Magnetic moments of Ca3Pd6NiP4 (C2/m)

The starting structure is that of Tb3Pd7P4 (C2/m), with the Pd on one of its sites replaced by Ni, and Tb replaced by Ca.

VASP relaxed the atoms and the lattice in PBE, with PBE PAW potentials (P, Ca_pv, Ni_pv, Pd), a 520 eV cutoff, Gaussian smearing of 0.1 eV and 7×7×7 k-points along the computed cell's own vectors. The spins are collinear and spin–orbit coupling is left out, so no moment has an orbital part. An atom's moment is the part within a sphere round it, so the atoms' moments needn't add up to the cell's.

Computing times, on virtual CPUs of a shared Intel Xeon server
Method | k-points | Work | Runs | Total CPU time
PBE (VASP) | 7×7×7 | 1 cell of 14 atoms, relaxed | 7 | 32 h
A total includes any relaxation, mostly from another method's geometry, and further runs for band edges, spin states, other properties or references, whose cells and meshes can differ.

The PBE formation energy is against the pure elements, each relaxed by the same method, and has no fitted corrections. In a test on known compounds, such values lay typically 0.05 eV per atom from measured enthalpies, and over 0.18 in one case of ten. It doesn't show whether the crystal is stable against other compounds.

The crystal is monoclinic (C2/m). Its 14-atom cell in extended XYZ format, in Å:
14
Lattice="0 -4.0476 0 -7.6946 2.0238 -0.0445 -2.2498 2.0238 -7.5484" pbc="T T T"
P -8.86 2.024 -5.569
P -1.085 -2.024 -2.024
P -5.058 -2.024 -1.516
P -4.887 2.024 -6.077
Ca -6.712 0 -5.108
Ca -3.232 0 -2.485
Ca 0 0 0
Ni -4.972 2.024 -3.796
Pd -7.104 2.024 -7.293
Pd -2.841 -2.024 -0.3
Pd -6.319 0 -2.152
Pd -1.878 -2.024 -4.396
Pd -3.625 0 -5.441
Pd -8.066 2.024 -3.196

Spin moments in μB, in the same order of atoms:
PBE: 0.00 0.00 0.00 0.00 0.00 0.00 0.00 0.00 0.00 0.00 0.00 0.00 0.00 0.00

Net spin moment of the 14-atom cell: PBE gives 0.00 μB
Formation energy: PBE gives −0.791 eV/atom
Volume: PBE gives 16.76 Å³ per atom

In PBE the state given has no atom with a moment of 0.1 μB or more, and no gap or one of under 0.1 eV. Its spins started with sizes of 1.5 μB on Ni. The crystal was first relaxed from a start with parallel spins, and two other patterns of signs were then tried at that geometry. Both ended with much the same moments as the first. An order that wasn't tried may lie lower. The relaxation kept the symmetry of the atoms and their starting spins. Any distortions of under 0.02 Å were then averaged out.